Relaxed structures: UMoB4

In UMoB4, one U atom in 4 was replaced by Hf or Ta. All runs used one cell of 24 atoms, in which the atoms and the lattice relaxed.

UMoB4 (Cmmm), spin-polarized, relaxed in PBEsol:
{"group": "Cmmm", "cell": {"a": 7.281, "b": 9.284, "c": 3.62}, "sites": [["B", "4h", 0.1195, 0.5, 0.5], ["B", "4j", 0, 0.0935, 0.5], ["B", "8q", 0.2244, 0.1594, 0.5], ["Mo", "4g", 0.1821, 0, 0], ["U", "4i", 0, 0.3012, 0]]}

UMoB4 (Cmmm), spin-polarized, relaxed in LDA:
{"group": "Cmmm", "cell": {"a": 7.229, "b": 9.218, "c": 3.611}, "sites": [["B", "4h", 0.1197, 0.5, 0.5], ["B", "4j", 0, 0.0933, 0.5], ["B", "8q", 0.2243, 0.1594, 0.5], ["Mo", "4g", 0.1823, 0, 0], ["U", "4i", 0, 0.3011, 0]]}

Hf substituting for U in UMoB4 (Cmmm), 1 in 4, spin-polarized, relaxed in PBEsol:
{"group": "Imm2", "cell": {"a": 7.152, "b": 7.271, "c": 9.277}, "sites": [["B", "4c", 0.2461, 0.5, 0.5946], ["B", "4c", 0.2499, 0, 0.9065], ["B", "8e", 0.2456, 0.3811, 0.9996], ["B", "8e", 0.2472, 0.225, 0.8402], ["B", "8e", 0.2477, 0.2751, 0.6596], ["Hf", "2b", 0, 0.5, 0.7996], ["Mo", "4d", 0, 0.1775, 0.0013], ["Mo", "4d", 0, 0.3168, 0.4987], ["U", "2a", 0, 0, 0.3031], ["U", "2a", 0, 0, 0.6973], ["U", "2b", 0, 0.5, 0.2004]]}

Hf substituting for U in UMoB4 (Cmmm), 1 in 4, spin-polarized, relaxed in LDA:
{"group": "Imm2", "cell": {"a": 7.13, "b": 7.22, "c": 9.209}, "sites": [["B", "4c", 0.2458, 0.5, 0.5945], ["B", "4c", 0.2499, 0, 0.9067], ["B", "8e", 0.2455, 0.381, 0.9995], ["B", "8e", 0.247, 0.225, 0.8403], ["B", "8e", 0.2475, 0.2753, 0.6596], ["Hf", "2b", 0, 0.5, 0.7997], ["Mo", "4d", 0, 0.1778, 0.0013], ["Mo", "4d", 0, 0.3167, 0.4986], ["U", "2a", 0, 0, 0.3031], ["U", "2a", 0, 0, 0.6973], ["U", "2b", 0, 0.5, 0.2004]]}

Ta substituting for U in UMoB4 (Cmmm), 1 in 4, spin-polarized, relaxed in PBEsol:
{"group": "Imm2", "cell": {"a": 7.075, "b": 7.275, "c": 9.278}, "sites": [["B", "4c", 0.2459, 0.5, 0.5955], ["B", "4c", 0.2496, 0, 0.9065], ["B", "8e", 0.2439, 0.3824, 0.9981], ["B", "8e", 0.2466, 0.2755, 0.6606], ["B", "8e", 0.2466, 0.226, 0.84], ["Mo", "4d", 0, 0.1787, 0.0008], ["Mo", "4d", 0, 0.317, 0.4996], ["Ta", "2b", 0, 0.5, 0.8001], ["U", "2a", 0, 0, 0.3033], ["U", "2a", 0, 0, 0.6968], ["U", "2b", 0, 0.5, 0.2005]]}

Ta substituting for U in UMoB4 (Cmmm), 1 in 4, spin-polarized, relaxed in LDA:
{"group": "Imm2", "cell": {"a": 7.056, "b": 7.223, "c": 9.211}, "sites": [["B", "4c", 0.2456, 0.5, 0.5954], ["B", "4c", 0.2496, 0, 0.9067], ["B", "8e", 0.2439, 0.3822, 0.9981], ["B", "8e", 0.2464, 0.2757, 0.6606], ["B", "8e", 0.2465, 0.226, 0.8401], ["Mo", "4d", 0, 0.1788, 0.0008], ["Mo", "4d", 0, 0.3168, 0.4996], ["Ta", "2b", 0, 0.5, 0.7994], ["U", "2a", 0, 0, 0.3033], ["U", "2a", 0, 0, 0.6969], ["U", "2b", 0, 0.5, 0.2005]]}
